Relaxed structures: ScN

Biaxial strain was applied to ScN in the (001) plane. Positive strain is tensile. The atoms and the rest of the lattice relaxed, so that the only stress is the imposed one.

ScN (Fm-3m), +0.75% biaxial strain in the (001) plane, relaxed in PBEsol (our DFT code):
{"group": "I4/mmm", "cell": {"a": 3.182, "c": 4.45}, "sites": [["N", "2b", 0, 0, 0.5], ["Sc", "2a", 0, 0, 0]]}

ScN (Fm-3m), +0.75% biaxial strain in the (001) plane, relaxed in PW91 (VASP):
{"group": "I4/mmm", "cell": {"a": 3.217, "c": 4.497}, "sites": [["N", "2b", 0, 0, 0.5], ["Sc", "2a", 0, 0, 0]]}

ScN (Fm-3m), +0.75% biaxial strain in the (001) plane, relaxed in r2SCAN (our DFT code):
{"group": "I4/mmm", "cell": {"a": 3.204, "c": 4.48}, "sites": [["N", "2b", 0, 0, 0.5], ["Sc", "2a", 0, 0, 0]]}

ScN (Fm-3m), +0.75% biaxial strain in the (001) plane, relaxed in WC (SIESTA):
{"group": "I4/mmm", "cell": {"a": 3.189, "c": 4.458}, "sites": [["N", "2b", 0, 0, 0.5], ["Sc", "2a", 0, 0, 0]]}

ScN (Fm-3m), +1.5% biaxial strain in the (001) plane, relaxed in PBEsol (our DFT code):
{"group": "I4/mmm", "cell": {"a": 3.205, "c": 4.434}, "sites": [["N", "2b", 0, 0, 0.5], ["Sc", "2a", 0, 0, 0]]}

ScN (Fm-3m), +1.5% biaxial strain in the (001) plane, relaxed in PW91 (VASP):
{"group": "I4/mmm", "cell": {"a": 3.241, "c": 4.479}, "sites": [["N", "2b", 0, 0, 0.5], ["Sc", "2a", 0, 0, 0]]}

ScN (Fm-3m), +1.5% biaxial strain in the (001) plane, relaxed in r2SCAN (our DFT code):
{"group": "I4/mmm", "cell": {"a": 3.228, "c": 4.463}, "sites": [["N", "2b", 0, 0, 0.5], ["Sc", "2a", 0, 0, 0]]}

ScN (Fm-3m), +1.5% biaxial strain in the (001) plane, relaxed in WC (SIESTA):
{"group": "I4/mmm", "cell": {"a": 3.213, "c": 4.442}, "sites": [["N", "2b", 0, 0, 0.5], ["Sc", "2a", 0, 0, 0]]}

ScN (Fm-3m), +2.25% biaxial strain in the (001) plane, relaxed in PBEsol (our DFT code):
{"group": "I4/mmm", "cell": {"a": 3.229, "c": 4.418}, "sites": [["N", "2b", 0, 0, 0.5], ["Sc", "2a", 0, 0, 0]]}

ScN (Fm-3m), +2.25% biaxial strain in the (001) plane, relaxed in PW91 (VASP):
{"group": "I4/mmm", "cell": {"a": 3.264, "c": 4.462}, "sites": [["N", "2b", 0, 0, 0.5], ["Sc", "2a", 0, 0, 0]]}

ScN (Fm-3m), +2.25% biaxial strain in the (001) plane, relaxed in r2SCAN (our DFT code):
{"group": "I4/mmm", "cell": {"a": 3.252, "c": 4.447}, "sites": [["N", "2b", 0, 0, 0.5], ["Sc", "2a", 0, 0, 0]]}

ScN (Fm-3m), +2.25% biaxial strain in the (001) plane, relaxed in WC (SIESTA):
{"group": "I4/mmm", "cell": {"a": 3.236, "c": 4.426}, "sites": [["N", "2b", 0, 0, 0.5], ["Sc", "2a", 0, 0, 0]]}

ScN (Fm-3m), +2.25% biaxial strain in the (001) plane, other dimensions held, relaxed in PBEsol (our DFT code):
{"group": "I4/mmm", "cell": {"a": 3.229, "c": 4.466}, "sites": [["N", "2b", 0, 0, 0.5], ["Sc", "2a", 0, 0, 0]]}

ScN (Fm-3m), +2.25% biaxial strain in the (001) plane, other dimensions held, relaxed in PW91 (VASP):
{"group": "I4/mmm", "cell": {"a": 3.264, "c": 4.515}, "sites": [["N", "2b", 0, 0, 0.5], ["Sc", "2a", 0, 0, 0]]}

ScN (Fm-3m), +2.25% biaxial strain in the (001) plane, other dimensions held, relaxed in r2SCAN (our DFT code):
{"group": "I4/mmm", "cell": {"a": 3.252, "c": 4.498}, "sites": [["N", "2b", 0, 0, 0.5], ["Sc", "2a", 0, 0, 0]]}

ScN (Fm-3m), +2.25% biaxial strain in the (001) plane, other dimensions held, relaxed in WC (SIESTA):
{"group": "I4/mmm", "cell": {"a": 3.236, "c": 4.476}, "sites": [["N", "2b", 0, 0, 0.5], ["Sc", "2a", 0, 0, 0]]}
